Relaxed structures: MgTi2O5

In MgTi2O5, one Mg atom in 6 was replaced by As, Se or Pt. All runs used one cell of 48 atoms, in which the atoms and the lattice relaxed.

As substituting for Mg in MgTi2O5 (Cmcm), 1 in 6, spin-polarized, relaxed in r2SCAN:
48
Lattice="5.5701 4.8366 0 -5.6571 4.937 0 0 0 10.0657" pbc="T T T"
O -1.945 7.921 0.532
O 1.787 7.95 0.526
Ti 1.854 3.474 0.617
Ti -1.909 3.635 0.568
O -0.048 3.121 0.719
Ti -0.07 8.499 0.689
O 0.031 0.483 1.099
O -1.949 5.333 1.135
O 2.158 5.286 1.145
Mg -0.027 1.904 2.506
O -2.011 2.506 2.506
O 1.877 2.758 2.506
As 1.936 6.47 2.506
Mg -1.973 6.795 2.506
O -0.287 7.916 2.506
O 0.031 0.483 3.913
O -1.949 5.333 3.877
O 2.158 5.286 3.867
O -0.048 3.121 4.293
Ti -0.07 8.499 4.322
Ti 1.854 3.474 4.395
Ti -1.909 3.635 4.444
O -1.945 7.921 4.48
O 1.787 7.95 4.486
O 1.821 1.846 5.619
O -0.059 6.689 5.644
Ti -0.043 1.28 5.717
O -1.867 1.866 5.696
Ti -1.916 6.246 5.703
Ti 1.813 6.213 5.741
O 1.751 4.43 6.119
O -1.888 4.454 6.163
O -0.135 9.326 6.175
O 0.01 2.123 7.539
Mg -1.843 2.996 7.539
Mg 1.831 3.001 7.539
O -1.965 7.028 7.539
O 1.81 7.005 7.539
Mg -0.078 7.869 7.539
O -1.888 4.454 8.914
O -0.135 9.326 8.902
O 1.751 4.43 8.958
Ti 1.813 6.213 9.336
Ti -0.043 1.28 9.36
O -1.867 1.866 9.382
Ti -1.916 6.246 9.374
O -0.059 6.689 9.433
O 1.821 1.846 9.459

As substituting for Mg in MgTi2O5 (Cmcm), 1 in 6, spin-polarized, relaxed in PBEsol:
48
Lattice="5.5744 4.8286 0 -5.6469 4.9121 0 0 0 10.0381" pbc="T T T"
O -1.933 7.9 0.541
Ti 1.858 3.475 0.617
Ti -1.896 3.609 0.57
O 1.803 7.91 0.555
O -0.042 3.097 0.683
Ti -0.063 8.464 0.675
O 0.028 0.477 1.101
O -1.931 5.316 1.128
O 2.116 5.286 1.134
Mg -0.015 1.904 2.499
O -1.976 2.548 2.499
O 1.871 2.769 2.499
As 1.927 6.532 2.499
Mg -1.957 6.784 2.499
O -0.236 7.855 2.499
O 0.028 0.477 3.897
O -1.931 5.316 3.87
O 2.116 5.286 3.864
O -0.042 3.097 4.315
Ti -0.063 8.464 4.323
Ti 1.858 3.475 4.381
Ti -1.896 3.609 4.428
O 1.803 7.91 4.443
O -1.933 7.9 4.457
O 1.836 1.833 5.61
O -0.047 6.67 5.627
Ti -0.036 1.281 5.692
O -1.873 1.848 5.676
Ti -1.914 6.214 5.677
Ti 1.821 6.187 5.713
O 1.762 4.422 6.114
O -1.892 4.44 6.15
O -0.109 9.297 6.159
O 0.009 2.109 7.518
Mg -1.847 2.971 7.518
Mg 1.839 2.975 7.518
O -1.945 6.988 7.518
O 1.818 6.972 7.518
Mg -0.066 7.831 7.518
O -1.892 4.44 8.886
O 1.762 4.422 8.922
O -0.109 9.297 8.877
Ti -0.036 1.281 9.344
Ti 1.821 6.187 9.323
O -1.873 1.848 9.36
O 1.836 1.833 9.426
Ti -1.914 6.214 9.359
O -0.047 6.67 9.409

As substituting for Mg in MgTi2O5 (Cmcm), 1 in 6, spin-polarized, relaxed in r2SCAN+D3(BJ)-ATM:
48
Lattice="5.5616 4.8247 0 -5.6494 4.9261 0 0 0 10.0371" pbc="T T T"
O -1.943 7.905 0.531
O 1.785 7.931 0.527
Ti 1.851 3.466 0.615
Ti -1.907 3.626 0.57
O -0.048 3.115 0.716
Ti -0.071 8.478 0.686
O 0.031 0.483 1.099
O -1.948 5.322 1.135
O 2.157 5.274 1.142
Mg -0.027 1.902 2.499
O -2.007 2.504 2.499
O 1.873 2.749 2.499
As 1.929 6.458 2.499
Mg -1.971 6.782 2.499
O -0.286 7.893 2.499
O 0.031 0.483 3.899
O -1.948 5.322 3.863
O 2.157 5.274 3.856
O -0.048 3.115 4.281
Ti -0.071 8.478 4.311
Ti 1.851 3.466 4.382
Ti -1.907 3.626 4.427
O -1.943 7.905 4.467
O 1.785 7.931 4.471
O 1.819 1.838 5.605
O -0.059 6.672 5.626
Ti -0.043 1.278 5.701
O -1.865 1.86 5.679
Ti -1.915 6.231 5.687
Ti 1.81 6.197 5.725
O -1.886 4.443 6.148
O 1.747 4.418 6.106
O -0.136 9.303 6.16
O 0.009 2.123 7.517
Mg -1.841 2.988 7.517
Mg 1.83 2.99 7.517
O -1.961 7.016 7.517
O 1.806 6.994 7.517
Mg -0.079 7.848 7.517
O -1.886 4.443 8.887
O 1.747 4.418 8.929
O -0.136 9.303 8.875
Ti -0.043 1.278 9.334
Ti -1.915 6.231 9.347
Ti 1.81 6.197 9.31
O 1.819 1.838 9.43
O -1.865 1.86 9.355
O -0.059 6.672 9.408

Se substituting for Mg in MgTi2O5 (Cmcm), 1 in 6, relaxed in r2SCAN:
48
Lattice="5.6288 4.9314 0 -5.5817 4.878 0 0 0 10.0633" pbc="T T T"
O -0.002 3.032 0.547
O 1.926 8.023 0.505
Ti 1.86 3.456 0.586
O -1.857 7.99 0.59
Ti -1.872 3.654 0.693
Ti 0.083 8.512 0.735
O 0.078 0.471 1.126
O 1.638 5.304 1.125
O -1.888 5.416 1.111
Mg 0.033 1.919 2.52
O 1.857 2.814 2.52
O -1.65 3.082 2.52
Se 2.464 6.053 2.52
Mg -1.85 6.852 2.52
O -0.08 7.858 2.52
O 0.078 0.471 3.914
O 1.638 5.304 3.914
O -1.888 5.416 3.928
Ti -1.872 3.654 4.346
Ti 0.083 8.512 4.304
O -1.857 7.99 4.449
O -0.002 3.032 4.492
Ti 1.86 3.456 4.454
O 1.926 8.023 4.534
O -1.893 1.781 5.646
Ti -0.033 1.284 5.727
O 1.872 1.857 5.695
Ti -1.812 6.215 5.733
O 0.022 6.771 5.688
Ti 1.876 6.266 5.757
O -1.785 4.47 6.182
O 1.866 4.491 6.156
O -0.01 9.368 6.173
O -0.015 2.131 7.551
Mg -1.844 3.018 7.551
Mg 1.849 3.027 7.551
O -1.858 7.052 7.551
O 1.893 7.071 7.551
Mg -0.017 7.941 7.551
O -1.785 4.47 8.921
O 1.866 4.491 8.947
O -0.01 9.368 8.93
Ti 1.876 6.266 9.345
Ti -0.033 1.284 9.376
O 1.872 1.857 9.407
Ti -1.812 6.215 9.369
O 0.022 6.771 9.414
O -1.893 1.781 9.456

Se substituting for Mg in MgTi2O5 (Cmcm), 1 in 6, relaxed in PBEsol:
48
Lattice="5.6165 4.9302 0 -5.5663 4.8732 0 0 0 10.0476" pbc="T T T"
O 1.927 7.997 0.519
O -0.011 3.029 0.556
Ti 1.848 3.456 0.583
O -1.849 7.978 0.584
Ti -1.87 3.656 0.672
Ti 0.076 8.504 0.727
O 0.075 0.467 1.123
O 1.727 5.3 1.113
O -1.886 5.412 1.109
Mg 0.008 1.924 2.516
O 1.848 2.836 2.516
O -1.682 3.102 2.516
Se 2.433 6.181 2.516
Mg -1.849 6.855 2.516
O -0.081 7.867 2.516
O 0.075 0.467 3.908
O 1.727 5.3 3.918
O -1.886 5.412 3.923
Ti 0.076 8.504 4.305
Ti 1.848 3.456 4.448
Ti -1.87 3.656 4.359
O -1.849 7.978 4.447
O -0.011 3.029 4.476
O 1.927 7.997 4.512
Ti -0.031 1.277 5.712
O -1.882 1.786 5.653
O 1.866 1.854 5.676
Ti -1.805 6.215 5.716
Ti 1.881 6.251 5.743
O 0.027 6.763 5.663
O 1.843 4.48 6.149
O -1.783 4.469 6.174
O -0.004 9.356 6.162
O -0.006 2.109 7.539
Mg -1.839 2.999 7.539
Mg 1.842 3.012 7.539
O -1.85 7.034 7.539
O 1.885 7.05 7.539
Mg -0.008 7.922 7.539
O -1.783 4.469 8.905
O 1.843 4.48 8.93
O -0.004 9.356 8.917
Ti 1.881 6.251 9.336
Ti -0.031 1.277 9.367
O -1.882 1.786 9.426
O 1.866 1.854 9.403
Ti -1.805 6.215 9.363
O 0.027 6.763 9.416

Se substituting for Mg in MgTi2O5 (Cmcm), 1 in 6, relaxed in r2SCAN+D3(BJ)-ATM:
48
Lattice="5.6218 4.9174 0 -5.5746 4.8642 0 0 0 10.0336" pbc="T T T"
O 0 3.026 0.545
O 1.924 8 0.504
Ti 1.859 3.45 0.585
O -1.853 7.971 0.59
Ti -1.869 3.64 0.691
Ti 0.083 8.486 0.733
O 0.079 0.47 1.126
O 1.61 5.294 1.124
O -1.887 5.4 1.11
Mg 0.037 1.916 2.512
O 1.857 2.804 2.512
O -1.646 3.065 2.512
Se 2.464 6.02 2.512
Mg -1.845 6.834 2.512
O -0.073 7.824 2.512
O 0.079 0.47 3.898
O 1.61 5.294 3.9
O -1.887 5.4 3.914
Ti -1.869 3.64 4.333
Ti 0.083 8.486 4.291
Ti 1.859 3.45 4.439
O -1.853 7.971 4.434
O 0 3.026 4.479
O 1.924 8 4.52
O -1.89 1.775 5.625
Ti -0.031 1.281 5.709
O 1.87 1.851 5.678
Ti -1.81 6.197 5.716
Ti 1.873 6.252 5.739
O 0.021 6.752 5.675
O 1.871 4.479 6.139
O -1.781 4.455 6.166
O -0.009 9.341 6.157
O -0.015 2.13 7.529
Mg -1.842 3.007 7.529
Mg 1.847 3.018 7.529
O -1.858 7.036 7.529
O 1.892 7.058 7.529
Mg -0.018 7.917 7.529
O -1.781 4.455 8.892
O 1.871 4.479 8.919
O -0.009 9.341 8.901
Ti -0.031 1.281 9.349
Ti -1.81 6.197 9.342
Ti 1.873 6.252 9.319
O -1.89 1.775 9.433
O 1.87 1.851 9.38
O 0.021 6.752 9.383

Se substituting for Mg in MgTi2O5 (Cmcm), 1 in 6, relaxed in HSE06:
48
Lattice="5.6068 4.9222 0 -5.562 4.8716 0 0 0 10.0462" pbc="T T T"
O -0.002 3.024 0.542
O 1.916 8.01 0.502
Ti 1.851 3.451 0.585
O -1.855 7.968 0.582
Ti -1.866 3.651 0.693
Ti 0.079 8.501 0.734
O 0.078 0.466 1.116
O 1.655 5.286 1.125
O -1.883 5.403 1.103
Mg 0.026 1.906 2.515
O 1.849 2.815 2.515
O -1.642 3.092 2.515
Se 2.451 6.056 2.515
Mg -1.846 6.833 2.515
O -0.095 7.865 2.515
O 0.078 0.466 3.915
O 1.655 5.286 3.906
O -1.883 5.403 3.928
Ti -1.866 3.651 4.338
Ti 0.079 8.501 4.297
Ti 1.851 3.451 4.446
O -1.855 7.968 4.449
O -0.002 3.024 4.489
O 1.916 8.01 4.529
O -1.888 1.78 5.632
Ti -0.036 1.28 5.716
O 1.864 1.856 5.682
Ti -1.808 6.205 5.721
Ti 1.868 6.254 5.745
O 0.024 6.76 5.671
O 1.858 4.486 6.136
O -1.782 4.468 6.163
O -0.015 9.357 6.156
O -0.017 2.118 7.538
Mg -1.837 3.024 7.538
Mg 1.842 3.028 7.538
O -1.85 7.029 7.538
O 1.885 7.044 7.538
Mg -0.018 7.936 7.538
O -1.782 4.468 8.914
O 1.858 4.486 8.941
O -0.015 9.357 8.921
Ti 1.868 6.254 9.332
Ti -0.036 1.28 9.36
O -1.888 1.78 9.445
O 1.864 1.856 9.395
Ti -1.808 6.205 9.356
O 0.024 6.76 9.406

Pt substituting for Mg in MgTi2O5 (Cmcm), 1 in 6, relaxed in r2SCAN:
{"group": "Amm2", "cell": {"a": 10.08, "b": 11.187, "c": 9.811}, "sites": [["Mg", "2b", 0.5, 0, 0.133], ["Mg", "4d", 0, 0.1619, 0.0261], ["Mg", "4e", 0.5, 0.1655, 0.6403], ["O", "2a", 0, 0, 0.1191], ["O", "2b", 0.5, 0, 0.5492], ["O", "4c", 0.1431, 0, 0.3725], ["O", "4c", 0.1616, 0, 0.6413], ["O", "4c", 0.3173, 0, 0.018], ["O", "4c", 0.3668, 0, 0.2859], ["O", "4d", 0, 0.199, 0.6532], ["O", "4e", 0.5, 0.1701, 0.0492], ["O", "8f", 0.1403, 0.1653, 0.884], ["O", "8f", 0.2006, 0.1648, 0.1447], ["O", "8f", 0.3097, 0.1632, 0.5209], ["O", "8f", 0.3617, 0.165, 0.7863], ["Pt", "2a", 0, 0, 0.5041], ["Ti", "4c", 0.1899, 0, 0.1915], ["Ti", "4c", 0.321, 0, 0.4615], ["Ti", "8f", 0.179, 0.1692, 0.7025], ["Ti", "8f", 0.319, 0.1689, 0.9655]]}

Pt substituting for Mg in MgTi2O5 (Cmcm), 1 in 6, relaxed in PBEsol:
{"group": "Amm2", "cell": {"a": 10.053, "b": 11.178, "c": 9.79}, "sites": [["Mg", "2b", 0.5, 0, 0.1322], ["Mg", "4d", 0, 0.1618, 0.027], ["Mg", "4e", 0.5, 0.1658, 0.6391], ["O", "2a", 0, 0, 0.1211], ["O", "2b", 0.5, 0, 0.5483], ["O", "4c", 0.1424, 0, 0.3732], ["O", "4c", 0.1611, 0, 0.6405], ["O", "4c", 0.3164, 0, 0.0181], ["O", "4c", 0.3667, 0, 0.2863], ["O", "4d", 0, 0.1986, 0.6545], ["O", "4e", 0.5, 0.1698, 0.0478], ["O", "8f", 0.1402, 0.1645, 0.8838], ["O", "8f", 0.2005, 0.1649, 0.1448], ["O", "8f", 0.309, 0.1634, 0.5211], ["O", "8f", 0.3617, 0.1653, 0.7862], ["Pt", "2a", 0, 0, 0.5049], ["Ti", "4c", 0.1903, 0, 0.1917], ["Ti", "4c", 0.3202, 0, 0.462], ["Ti", "8f", 0.1796, 0.1691, 0.702], ["Ti", "8f", 0.3181, 0.1688, 0.9654]]}

Pt substituting for Mg in MgTi2O5 (Cmcm), 1 in 6, relaxed in r2SCAN+D3(BJ)-ATM:
{"group": "Amm2", "cell": {"a": 10.054, "b": 11.169, "c": 9.79}, "sites": [["Mg", "2b", 0.5, 0, 0.1328], ["Mg", "4d", 0, 0.1618, 0.0263], ["Mg", "4e", 0.5, 0.1655, 0.64], ["O", "2a", 0, 0, 0.119], ["O", "2b", 0.5, 0, 0.5496], ["O", "4c", 0.143, 0, 0.3725], ["O", "4c", 0.162, 0, 0.6415], ["O", "4c", 0.3174, 0, 0.0178], ["O", "4c", 0.3672, 0, 0.2858], ["O", "4d", 0, 0.199, 0.653], ["O", "4e", 0.5, 0.17, 0.0496], ["O", "8f", 0.1401, 0.1652, 0.8841], ["O", "8f", 0.2008, 0.1649, 0.1449], ["O", "8f", 0.3097, 0.1633, 0.5207], ["O", "8f", 0.362, 0.165, 0.7862], ["Pt", "2a", 0, 0, 0.5044], ["Ti", "4c", 0.19, 0, 0.1914], ["Ti", "4c", 0.321, 0, 0.4616], ["Ti", "8f", 0.1792, 0.1692, 0.7025], ["Ti", "8f", 0.319, 0.1689, 0.9654]]}

Pt substituting for Mg in MgTi2O5 (Cmcm), 1 in 6, relaxed in HSE06:
{"group": "Amm2", "cell": {"a": 10.061, "b": 11.151, "c": 9.783}, "sites": [["Mg", "2b", 0.5, 0, 0.1335], ["Mg", "4d", 0, 0.1615, 0.0252], ["Mg", "4e", 0.5, 0.1654, 0.641], ["O", "2a", 0, 0, 0.1195], ["O", "2b", 0.5, 0, 0.548], ["O", "4c", 0.1434, 0, 0.3722], ["O", "4c", 0.1613, 0, 0.6418], ["O", "4c", 0.3171, 0, 0.0182], ["O", "4c", 0.3661, 0, 0.2863], ["O", "4d", 0, 0.1998, 0.6534], ["O", "4e", 0.5, 0.1703, 0.0479], ["O", "8f", 0.1408, 0.1653, 0.8835], ["O", "8f", 0.2011, 0.1646, 0.1446], ["O", "8f", 0.309, 0.163, 0.5211], ["O", "8f", 0.3609, 0.1652, 0.7867], ["Pt", "2a", 0, 0, 0.5046], ["Ti", "4c", 0.1898, 0, 0.192], ["Ti", "4c", 0.3205, 0, 0.4614], ["Ti", "8f", 0.1786, 0.1693, 0.7025], ["Ti", "8f", 0.3188, 0.1688, 0.9654]]}
